Relaxed structures: MgHg3Zn2Te6

One point defect at a time was put into MgHg3Zn2Te6: Zn vacancy (site 1 of 2); Te-on-Hg antisite (site 3 of 3); Hg interstitial. The perfect cell has 36 atoms. Its lattice was held, and the atoms relaxed.

MgHg3Zn2Te6 (P3m1), relaxed in PBEsol:
{"group": "P3m1", "cell": {"a": 4.491, "c": 22.052}, "sites": [["Hg", "1a", 0, 0, 0.9984], ["Hg", "1b", "1/3", "2/3", 0.8245], ["Hg", "1c", "2/3", "1/3", 0.1724], ["Mg", "1b", "1/3", "2/3", 0.343], ["Te", "1a", 0, 0, 0.1252], ["Te", "1a", 0, 0, 0.6244], ["Te", "1b", "1/3", "2/3", 0.4697], ["Te", "1b", "1/3", "2/3", 0.9513], ["Te", "1c", "2/3", "1/3", 0.2997], ["Te", "1c", "2/3", "1/3", 0.7779], ["Zn", "1a", 0, 0, 0.5049], ["Zn", "1c", "2/3", "1/3", 0.6586]]}

A neutral Zn vacancy (site 1 of 2) in MgHg3Zn2Te6 (P3m1), 36-atom cell, relaxed in PBEsol:
{"group": "P31m", "cell": {"a": 7.779, "c": 22.052}, "sites": [["Hg", "1a", 0, 0, 0.0012], ["Hg", "2b", "1/3", "2/3", 0.0007], ["Hg", "3c", 0, 0.3348, 0.1779], ["Hg", "3c", 0, 0.667, 0.8239], ["Mg", "3c", 0, 0.3338, 0.6504], ["Te", "1a", 0, 0, 0.3858], ["Te", "1a", 0, 0, 0.8743], ["Te", "2b", "1/3", "2/3", 0.3766], ["Te", "2b", "1/3", "2/3", 0.8739], ["Te", "3c", 0, 0.333, 0.5246], ["Te", "3c", 0, 0.3339, 0.0501], ["Te", "3c", 0, 0.6671, 0.6975], ["Te", "3c", 0, 0.6687, 0.2253], ["Zn", "2b", "1/3", "2/3", 0.5001], ["Zn", "3c", 0, 0.6743, 0.3471]]}

A neutral Te-on-Hg antisite (site 3 of 3) in MgHg3Zn2Te6 (P3m1), 36-atom cell, relaxed in PBEsol:
36
Lattice="0 7.7795 0 -6.7372 -3.8897 0 0 0 22.0522" pbc="T T T"
Hg -2.449 4.113 0.078
Hg -0.128 -0.007 0.212
Te -6.726 -1.11 0.499
Te -4.538 2.6 1.112
Te -2.379 -1.184 1.293
Te -6.007 -0.887 3.305
Hg -4.191 2.363 3.887
Hg -2.368 -1.185 4.253
Te -6.653 1.401 4.934
Te -1.932 1.383 5.036
Te -4.485 5.023 4.992
Zn -2.437 1.156 7.553
Zn -0.126 5.017 7.582
Zn -4.649 5.069 7.633
Te -2.386 3.772 8.333
Te -0.144 7.633 8.324
Te -4.629 -0.13 8.357
Zn -4.584 -0.089 10.982
Zn -2.336 3.812 10.963
Zn -0.09 7.671 10.958
Te -4.574 2.506 11.735
Te -0.092 2.5 11.709
Te -2.336 6.4 11.745
Mg -2.284 -1.306 14.534
Mg -4.535 2.572 14.525
Mg -0.033 2.596 14.489
Te -4.541 -2.607 15.436
Te -2.259 1.304 15.438
Te -0.044 5.178 15.468
Hg -4.492 -2.567 18.236
Hg -2.084 1.42 18.231
Hg -0.014 5.306 18.279
Te -4.409 0.101 19.071
Te -2.247 3.986 19.315
Te -6.701 -3.829 19.397
Hg -4.285 0.148 21.8

A neutral Hg interstitial in MgHg3Zn2Te6 (P3m1), 36-atom cell, relaxed in PBEsol:
37
Lattice="0 7.7795 0 -6.7372 -3.8897 0 0 0 22.0522" pbc="T T T"
Hg -2.254 3.894 0.013
Hg -4.471 0.103 0.272
Hg -0.079 7.71 0.272
Te -0.028 2.609 1.099
Te -4.48 2.688 1.219
Te -2.322 6.426 1.219
Hg -0.07 2.634 3.87
Hg -2.312 -1.285 4.014
Hg -4.535 2.645 4.014
Te -2.282 1.328 4.949
Te -0.045 5.202 4.949
Te -4.584 -2.54 4.977
Zn -4.546 -2.562 7.59
Zn -2.288 1.324 7.567
Zn -0.044 5.209 7.567
Te -4.538 0.031 8.307
Te -0.051 0.025 8.307
Te -2.288 3.914 8.296
Zn -4.547 0.018 10.929
Zn -0.043 0.039 10.929
Zn -2.278 3.908 10.919
Te -2.293 -1.275 11.645
Te -4.533 2.623 11.645
Te -0.041 2.617 11.733
Mg -2.37 -1.353 14.405
Mg -4.505 2.729 14.405
Mg -6.651 -1.346 14.531
Te -2.349 1.255 15.284
Te -0.015 5.297 15.284
Te -4.415 5.142 15.633
Hg -0.006 2.597 17.351
Hg -2.596 1.242 18.077
Hg -0.128 5.517 18.077
Hg -4.588 -2.538 18.953
Te -2.27 3.904 19.297
Te -0.288 0.07 19.509
Te -4.696 0.214 19.509
